Relaxed structures: In2Al5Sb4As3

Hydrostatic pressure was applied to In2Al5Sb4As3. The atoms and the lattice relaxed at each pressure.

In2Al5Sb4As3 (R3m), relaxed in HSE06 (our DFT code):
{"group": "R3m", "cell": {"a": 4.302, "c": 73.623}, "sites": [["Al", "3a", 0, 0, 0.0002], ["Al", "3a", 0, 0, 0.1396], ["Al", "3a", 0, 0, 0.2848], ["Al", "3a", 0, 0, 0.4298], ["Al", "3a", 0, 0, 0.8551], ["As", "3a", 0, 0, 0.1061], ["As", "3a", 0, 0, 0.2514], ["As", "3a", 0, 0, 0.3965], ["In", "3a", 0, 0, 0.5726], ["In", "3a", 0, 0, 0.7176], ["Sb", "3a", 0, 0, 0.5342], ["Sb", "3a", 0, 0, 0.6793], ["Sb", "3a", 0, 0, 0.8189], ["Sb", "3a", 0, 0, 0.964]]}

In2Al5Sb4As3 (R3m), relaxed in N12 (VASP):
{"group": "R3m", "cell": {"a": 4.273, "c": 73.014}, "sites": [["Al", "3a", 0, 0, 0.1449], ["Al", "3a", 0, 0, 0.5699], ["Al", "3a", 0, 0, 0.7154], ["Al", "3a", 0, 0, 0.8603], ["Al", "3a", 0, 0, 0], ["As", "3a", 0, 0, 0.6032], ["As", "3a", 0, 0, 0.7486], ["As", "3a", 0, 0, 0.8938], ["In", "3a", 0, 0, 0.2822], ["In", "3a", 0, 0, 0.4275], ["Sb", "3a", 0, 0, 0.0362], ["Sb", "3a", 0, 0, 0.1811], ["Sb", "3a", 0, 0, 0.3209], ["Sb", "3a", 0, 0, 0.466]]}

In2Al5Sb4As3 (R3m), relaxed in AM05 (VASP):
{"group": "R3m", "cell": {"a": 4.309, "c": 73.577}, "sites": [["Al", "3a", 0, 0, 0.0003], ["Al", "3a", 0, 0, 0.1396], ["Al", "3a", 0, 0, 0.2848], ["Al", "3a", 0, 0, 0.4298], ["Al", "3a", 0, 0, 0.8551], ["As", "3a", 0, 0, 0.106], ["As", "3a", 0, 0, 0.2514], ["As", "3a", 0, 0, 0.3965], ["In", "3a", 0, 0, 0.5726], ["In", "3a", 0, 0, 0.7177], ["Sb", "3a", 0, 0, 0.5342], ["Sb", "3a", 0, 0, 0.6794], ["Sb", "3a", 0, 0, 0.8188], ["Sb", "3a", 0, 0, 0.964]]}

In2Al5Sb4As3 (R3m), relaxed in r2SCAN+D4 (our DFT code):
{"group": "R3m", "cell": {"a": 4.292, "c": 73.374}, "sites": [["Al", "3a", 0, 0, 0.1449], ["Al", "3a", 0, 0, 0.5702], ["Al", "3a", 0, 0, 0.7152], ["Al", "3a", 0, 0, 0.8604], ["Al", "3a", 0, 0, 0.9998], ["As", "3a", 0, 0, 0.6034], ["As", "3a", 0, 0, 0.7485], ["As", "3a", 0, 0, 0.894], ["In", "3a", 0, 0, 0.2823], ["In", "3a", 0, 0, 0.4274], ["Sb", "3a", 0, 0, 0.036], ["Sb", "3a", 0, 0, 0.1812], ["Sb", "3a", 0, 0, 0.3207], ["Sb", "3a", 0, 0, 0.4658]]}

In2Al5Sb4As3 (R3m), relaxed in LC-ωPBE+SOC (our DFT code):
{"group": "R3m", "cell": {"a": 4.232, "c": 72.624}, "sites": [["Al", "3a", 0, 0, 0.0002], ["Al", "3a", 0, 0, 0.1396], ["Al", "3a", 0, 0, 0.2847], ["Al", "3a", 0, 0, 0.4297], ["Al", "3a", 0, 0, 0.8552], ["As", "3a", 0, 0, 0.106], ["As", "3a", 0, 0, 0.2513], ["As", "3a", 0, 0, 0.3963], ["In", "3a", 0, 0, 0.5726], ["In", "3a", 0, 0, 0.7176], ["Sb", "3a", 0, 0, 0.5345], ["Sb", "3a", 0, 0, 0.6795], ["Sb", "3a", 0, 0, 0.819], ["Sb", "3a", 0, 0, 0.964]]}

In2Al5Sb4As3 (R3m), relaxed in optB88-vdW (CP2K):
{"group": "R3m", "cell": {"a": 4.356, "c": 74.446}, "sites": [["Al", "3a", 0, 0, 0.145], ["Al", "3a", 0, 0, 0.57], ["Al", "3a", 0, 0, 0.7151], ["Al", "3a", 0, 0, 0.8603], ["Al", "3a", 0, 0, 0.9999], ["As", "3a", 0, 0, 0.6033], ["As", "3a", 0, 0, 0.7483], ["As", "3a", 0, 0, 0.8938], ["In", "3a", 0, 0, 0.2824], ["In", "3a", 0, 0, 0.4276], ["Sb", "3a", 0, 0, 0.0361], ["Sb", "3a", 0, 0, 0.1812], ["Sb", "3a", 0, 0, 0.321], ["Sb", "3a", 0, 0, 0.4661]]}

In2Al5Sb4As3 (R3m), at 1 GPa, relaxed in HSE06 (our DFT code):
{"group": "R3m", "cell": {"a": 4.279, "c": 73.229}, "sites": [["Al", "3a", 0, 0, 0.1449], ["Al", "3a", 0, 0, 0.5701], ["Al", "3a", 0, 0, 0.7152], ["Al", "3a", 0, 0, 0.8604], ["Al", "3a", 0, 0, 0.9998], ["As", "3a", 0, 0, 0.6035], ["As", "3a", 0, 0, 0.7486], ["As", "3a", 0, 0, 0.894], ["In", "3a", 0, 0, 0.2824], ["In", "3a", 0, 0, 0.4275], ["Sb", "3a", 0, 0, 0.036], ["Sb", "3a", 0, 0, 0.1811], ["Sb", "3a", 0, 0, 0.3207], ["Sb", "3a", 0, 0, 0.4658]]}

In2Al5Sb4As3 (R3m), at 1 GPa, relaxed in PBEsol (our DFT code):
{"group": "R3m", "cell": {"a": 4.271, "c": 72.931}, "sites": [["Al", "3a", 0, 0, 0.0003], ["Al", "3a", 0, 0, 0.1395], ["Al", "3a", 0, 0, 0.2848], ["Al", "3a", 0, 0, 0.4299], ["Al", "3a", 0, 0, 0.8551], ["As", "3a", 0, 0, 0.1059], ["As", "3a", 0, 0, 0.2514], ["As", "3a", 0, 0, 0.3965], ["In", "3a", 0, 0, 0.5726], ["In", "3a", 0, 0, 0.7177], ["Sb", "3a", 0, 0, 0.5342], ["Sb", "3a", 0, 0, 0.6794], ["Sb", "3a", 0, 0, 0.8188], ["Sb", "3a", 0, 0, 0.964]]}

In2Al5Sb4As3 (R3m), at 1 GPa, relaxed in r2SCAN (our DFT code):
{"group": "R3m", "cell": {"a": 4.283, "c": 73.228}, "sites": [["Al", "3a", 0, 0, 0.0002], ["Al", "3a", 0, 0, 0.1396], ["Al", "3a", 0, 0, 0.2848], ["Al", "3a", 0, 0, 0.4298], ["Al", "3a", 0, 0, 0.8551], ["As", "3a", 0, 0, 0.106], ["As", "3a", 0, 0, 0.2515], ["As", "3a", 0, 0, 0.3966], ["In", "3a", 0, 0, 0.5726], ["In", "3a", 0, 0, 0.7177], ["Sb", "3a", 0, 0, 0.5342], ["Sb", "3a", 0, 0, 0.6793], ["Sb", "3a", 0, 0, 0.8188], ["Sb", "3a", 0, 0, 0.964]]}

In2Al5Sb4As3 (R3m), at 1 GPa, relaxed in N12 (VASP):
{"group": "R3m", "cell": {"a": 4.249, "c": 72.611}, "sites": [["Al", "3a", 0, 0, 0.145], ["Al", "3a", 0, 0, 0.5699], ["Al", "3a", 0, 0, 0.7152], ["Al", "3a", 0, 0, 0.8605], ["Al", "3a", 0, 0, 0.9998], ["As", "3a", 0, 0, 0.6033], ["As", "3a", 0, 0, 0.7485], ["As", "3a", 0, 0, 0.894], ["In", "3a", 0, 0, 0.2822], ["In", "3a", 0, 0, 0.4275], ["Sb", "3a", 0, 0, 0.0361], ["Sb", "3a", 0, 0, 0.1812], ["Sb", "3a", 0, 0, 0.3208], ["Sb", "3a", 0, 0, 0.466]]}

In2Al5Sb4As3 (R3m), at 1 GPa, relaxed in r2SCAN+D4 (our DFT code):
{"group": "R3m", "cell": {"a": 4.268, "c": 72.989}, "sites": [["Al", "3a", 0, 0, 0.1449], ["Al", "3a", 0, 0, 0.5701], ["Al", "3a", 0, 0, 0.7152], ["Al", "3a", 0, 0, 0.8605], ["Al", "3a", 0, 0, 0.9998], ["As", "3a", 0, 0, 0.6034], ["As", "3a", 0, 0, 0.7485], ["As", "3a", 0, 0, 0.894], ["In", "3a", 0, 0, 0.2823], ["In", "3a", 0, 0, 0.4275], ["Sb", "3a", 0, 0, 0.036], ["Sb", "3a", 0, 0, 0.1812], ["Sb", "3a", 0, 0, 0.3207], ["Sb", "3a", 0, 0, 0.4658]]}

In2Al5Sb4As3 (R3m), at 1 GPa, relaxed in LC-ωPBE+SOC (our DFT code):
{"group": "R3m", "cell": {"a": 4.213, "c": 72.311}, "sites": [["Al", "3a", 0, 0, 0.1448], ["Al", "3a", 0, 0, 0.5703], ["Al", "3a", 0, 0, 0.7153], ["Al", "3a", 0, 0, 0.8604], ["Al", "3a", 0, 0, 0.9998], ["As", "3a", 0, 0, 0.6037], ["As", "3a", 0, 0, 0.7487], ["As", "3a", 0, 0, 0.8941], ["In", "3a", 0, 0, 0.2824], ["In", "3a", 0, 0, 0.4274], ["Sb", "3a", 0, 0, 0.036], ["Sb", "3a", 0, 0, 0.181], ["Sb", "3a", 0, 0, 0.3205], ["Sb", "3a", 0, 0, 0.4655]]}

In2Al5Sb4As3 (R3m), at 2 GPa, relaxed in HSE06 (our DFT code):
{"group": "R3m", "cell": {"a": 4.256, "c": 72.862}, "sites": [["Al", "3a", 0, 0, 0.1449], ["Al", "3a", 0, 0, 0.5701], ["Al", "3a", 0, 0, 0.7152], ["Al", "3a", 0, 0, 0.8604], ["Al", "3a", 0, 0, 0.9998], ["As", "3a", 0, 0, 0.6035], ["As", "3a", 0, 0, 0.7486], ["As", "3a", 0, 0, 0.894], ["In", "3a", 0, 0, 0.2824], ["In", "3a", 0, 0, 0.4275], ["Sb", "3a", 0, 0, 0.036], ["Sb", "3a", 0, 0, 0.1811], ["Sb", "3a", 0, 0, 0.3207], ["Sb", "3a", 0, 0, 0.4658]]}

In2Al5Sb4As3 (R3m), at 2 GPa, relaxed in PBEsol (our DFT code):
{"group": "R3m", "cell": {"a": 4.248, "c": 72.55}, "sites": [["Al", "3a", 0, 0, 0.0003], ["Al", "3a", 0, 0, 0.1395], ["Al", "3a", 0, 0, 0.2848], ["Al", "3a", 0, 0, 0.43], ["Al", "3a", 0, 0, 0.8551], ["As", "3a", 0, 0, 0.1058], ["As", "3a", 0, 0, 0.2514], ["As", "3a", 0, 0, 0.3965], ["In", "3a", 0, 0, 0.5725], ["In", "3a", 0, 0, 0.7177], ["Sb", "3a", 0, 0, 0.5342], ["Sb", "3a", 0, 0, 0.6794], ["Sb", "3a", 0, 0, 0.8188], ["Sb", "3a", 0, 0, 0.964]]}

In2Al5Sb4As3 (R3m), at 2 GPa, relaxed in r2SCAN (our DFT code):
{"group": "R3m", "cell": {"a": 4.261, "c": 72.861}, "sites": [["Al", "3a", 0, 0, 0.1449], ["Al", "3a", 0, 0, 0.5701], ["Al", "3a", 0, 0, 0.7152], ["Al", "3a", 0, 0, 0.8605], ["Al", "3a", 0, 0, 0.9998], ["As", "3a", 0, 0, 0.6034], ["As", "3a", 0, 0, 0.7485], ["As", "3a", 0, 0, 0.894], ["In", "3a", 0, 0, 0.2823], ["In", "3a", 0, 0, 0.4275], ["Sb", "3a", 0, 0, 0.036], ["Sb", "3a", 0, 0, 0.1812], ["Sb", "3a", 0, 0, 0.3207], ["Sb", "3a", 0, 0, 0.4658]]}

In2Al5Sb4As3 (R3m), at 2 GPa, relaxed in N12 (VASP):
{"group": "R3m", "cell": {"a": 4.227, "c": 72.235}, "sites": [["Al", "3a", 0, 0, 0.0002], ["Al", "3a", 0, 0, 0.1395], ["Al", "3a", 0, 0, 0.2848], ["Al", "3a", 0, 0, 0.4301], ["Al", "3a", 0, 0, 0.855], ["As", "3a", 0, 0, 0.1059], ["As", "3a", 0, 0, 0.2515], ["As", "3a", 0, 0, 0.3968], ["In", "3a", 0, 0, 0.5725], ["In", "3a", 0, 0, 0.7178], ["Sb", "3a", 0, 0, 0.534], ["Sb", "3a", 0, 0, 0.6792], ["Sb", "3a", 0, 0, 0.8188], ["Sb", "3a", 0, 0, 0.964]]}

In2Al5Sb4As3 (R3m), at 2 GPa, relaxed in r2SCAN+D4 (our DFT code):
{"group": "R3m", "cell": {"a": 4.247, "c": 72.632}, "sites": [["Al", "3a", 0, 0, 0.0002], ["Al", "3a", 0, 0, 0.1395], ["Al", "3a", 0, 0, 0.2848], ["Al", "3a", 0, 0, 0.4299], ["Al", "3a", 0, 0, 0.8551], ["As", "3a", 0, 0, 0.1059], ["As", "3a", 0, 0, 0.2515], ["As", "3a", 0, 0, 0.3966], ["In", "3a", 0, 0, 0.5725], ["In", "3a", 0, 0, 0.7177], ["Sb", "3a", 0, 0, 0.5342], ["Sb", "3a", 0, 0, 0.6793], ["Sb", "3a", 0, 0, 0.8188], ["Sb", "3a", 0, 0, 0.964]]}

In2Al5Sb4As3 (R3m), at 2 GPa, relaxed in LC-ωPBE+SOC (our DFT code):
{"group": "R3m", "cell": {"a": 4.195, "c": 72.015}, "sites": [["Al", "3a", 0, 0, 0.1448], ["Al", "3a", 0, 0, 0.5703], ["Al", "3a", 0, 0, 0.7153], ["Al", "3a", 0, 0, 0.8605], ["Al", "3a", 0, 0, 0.9998], ["As", "3a", 0, 0, 0.6037], ["As", "3a", 0, 0, 0.7487], ["As", "3a", 0, 0, 0.8941], ["In", "3a", 0, 0, 0.2824], ["In", "3a", 0, 0, 0.4274], ["Sb", "3a", 0, 0, 0.036], ["Sb", "3a", 0, 0, 0.181], ["Sb", "3a", 0, 0, 0.3205], ["Sb", "3a", 0, 0, 0.4655]]}

In2Al5Sb4As3 (R3m), at 3 GPa, relaxed in HSE06 (our DFT code):
{"group": "R3m", "cell": {"a": 4.236, "c": 72.52}, "sites": [["Al", "3a", 0, 0, 0.0002], ["Al", "3a", 0, 0, 0.1396], ["Al", "3a", 0, 0, 0.2848], ["Al", "3a", 0, 0, 0.4299], ["Al", "3a", 0, 0, 0.8551], ["As", "3a", 0, 0, 0.1059], ["As", "3a", 0, 0, 0.2514], ["As", "3a", 0, 0, 0.3965], ["In", "3a", 0, 0, 0.5725], ["In", "3a", 0, 0, 0.7176], ["Sb", "3a", 0, 0, 0.5342], ["Sb", "3a", 0, 0, 0.6793], ["Sb", "3a", 0, 0, 0.8189], ["Sb", "3a", 0, 0, 0.964]]}

In2Al5Sb4As3 (R3m), at 3 GPa, relaxed in PBEsol (our DFT code):
{"group": "R3m", "cell": {"a": 4.226, "c": 72.195}, "sites": [["Al", "3a", 0, 0, 0.0003], ["Al", "3a", 0, 0, 0.1395], ["Al", "3a", 0, 0, 0.2848], ["Al", "3a", 0, 0, 0.43], ["Al", "3a", 0, 0, 0.8551], ["As", "3a", 0, 0, 0.1058], ["As", "3a", 0, 0, 0.2514], ["As", "3a", 0, 0, 0.3965], ["In", "3a", 0, 0, 0.5725], ["In", "3a", 0, 0, 0.7177], ["Sb", "3a", 0, 0, 0.5342], ["Sb", "3a", 0, 0, 0.6794], ["Sb", "3a", 0, 0, 0.8188], ["Sb", "3a", 0, 0, 0.964]]}

In2Al5Sb4As3 (R3m), at 3 GPa, relaxed in r2SCAN (our DFT code):
{"group": "R3m", "cell": {"a": 4.24, "c": 72.518}, "sites": [["Al", "3a", 0, 0, 0.0002], ["Al", "3a", 0, 0, 0.1395], ["Al", "3a", 0, 0, 0.2848], ["Al", "3a", 0, 0, 0.4299], ["Al", "3a", 0, 0, 0.8551], ["As", "3a", 0, 0, 0.1059], ["As", "3a", 0, 0, 0.2514], ["As", "3a", 0, 0, 0.3966], ["In", "3a", 0, 0, 0.5725], ["In", "3a", 0, 0, 0.7177], ["Sb", "3a", 0, 0, 0.5342], ["Sb", "3a", 0, 0, 0.6793], ["Sb", "3a", 0, 0, 0.8188], ["Sb", "3a", 0, 0, 0.964]]}

In2Al5Sb4As3 (R3m), at 3 GPa, relaxed in N12 (VASP):
{"group": "R3m", "cell": {"a": 4.206, "c": 71.88}, "sites": [["Al", "3a", 0, 0, 0.0002], ["Al", "3a", 0, 0, 0.1395], ["Al", "3a", 0, 0, 0.2848], ["Al", "3a", 0, 0, 0.4302], ["Al", "3a", 0, 0, 0.855], ["As", "3a", 0, 0, 0.1059], ["As", "3a", 0, 0, 0.2514], ["As", "3a", 0, 0, 0.3968], ["In", "3a", 0, 0, 0.5725], ["In", "3a", 0, 0, 0.7178], ["Sb", "3a", 0, 0, 0.534], ["Sb", "3a", 0, 0, 0.6792], ["Sb", "3a", 0, 0, 0.8188], ["Sb", "3a", 0, 0, 0.964]]}

In2Al5Sb4As3 (R3m), at 3 GPa, relaxed in AM05 (VASP):
{"group": "R3m", "cell": {"a": 4.238, "c": 72.394}, "sites": [["Al", "3a", 0, 0, 0.0003], ["Al", "3a", 0, 0, 0.1395], ["Al", "3a", 0, 0, 0.2848], ["Al", "3a", 0, 0, 0.43], ["Al", "3a", 0, 0, 0.8551], ["As", "3a", 0, 0, 0.1058], ["As", "3a", 0, 0, 0.2513], ["As", "3a", 0, 0, 0.3965], ["In", "3a", 0, 0, 0.5725], ["In", "3a", 0, 0, 0.7177], ["Sb", "3a", 0, 0, 0.5343], ["Sb", "3a", 0, 0, 0.6795], ["Sb", "3a", 0, 0, 0.8188], ["Sb", "3a", 0, 0, 0.964]]}

In2Al5Sb4As3 (R3m), at 3 GPa, relaxed in r2SCAN+D4 (our DFT code):
{"group": "R3m", "cell": {"a": 4.226, "c": 72.298}, "sites": [["Al", "3a", 0, 0, 0.0002], ["Al", "3a", 0, 0, 0.1395], ["Al", "3a", 0, 0, 0.2848], ["Al", "3a", 0, 0, 0.4299], ["Al", "3a", 0, 0, 0.855], ["As", "3a", 0, 0, 0.1059], ["As", "3a", 0, 0, 0.2514], ["As", "3a", 0, 0, 0.3966], ["In", "3a", 0, 0, 0.5725], ["In", "3a", 0, 0, 0.7177], ["Sb", "3a", 0, 0, 0.5342], ["Sb", "3a", 0, 0, 0.6794], ["Sb", "3a", 0, 0, 0.8188], ["Sb", "3a", 0, 0, 0.964]]}

In2Al5Sb4As3 (R3m), at 3 GPa, relaxed in LC-ωPBE+SOC (our DFT code):
{"group": "R3m", "cell": {"a": 4.178, "c": 71.734}, "sites": [["Al", "3a", 0, 0, 0.0002], ["Al", "3a", 0, 0, 0.1395], ["Al", "3a", 0, 0, 0.2847], ["Al", "3a", 0, 0, 0.4298], ["Al", "3a", 0, 0, 0.8552], ["As", "3a", 0, 0, 0.1059], ["As", "3a", 0, 0, 0.2513], ["As", "3a", 0, 0, 0.3963], ["In", "3a", 0, 0, 0.5725], ["In", "3a", 0, 0, 0.7176], ["Sb", "3a", 0, 0, 0.5345], ["Sb", "3a", 0, 0, 0.6795], ["Sb", "3a", 0, 0, 0.819], ["Sb", "3a", 0, 0, 0.964]]}

In2Al5Sb4As3 (R3m), at 3 GPa, relaxed in optB88-vdW (CP2K):
{"group": "R3m", "cell": {"a": 4.279, "c": 73.186}, "sites": [["Al", "3a", 0, 0, 0.145], ["Al", "3a", 0, 0, 0.5699], ["Al", "3a", 0, 0, 0.7151], ["Al", "3a", 0, 0, 0.8603], ["Al", "3a", 0, 0, 0.9998], ["As", "3a", 0, 0, 0.6032], ["As", "3a", 0, 0, 0.7484], ["As", "3a", 0, 0, 0.8939], ["In", "3a", 0, 0, 0.2824], ["In", "3a", 0, 0, 0.4276], ["Sb", "3a", 0, 0, 0.036], ["Sb", "3a", 0, 0, 0.1812], ["Sb", "3a", 0, 0, 0.3209], ["Sb", "3a", 0, 0, 0.4661]]}
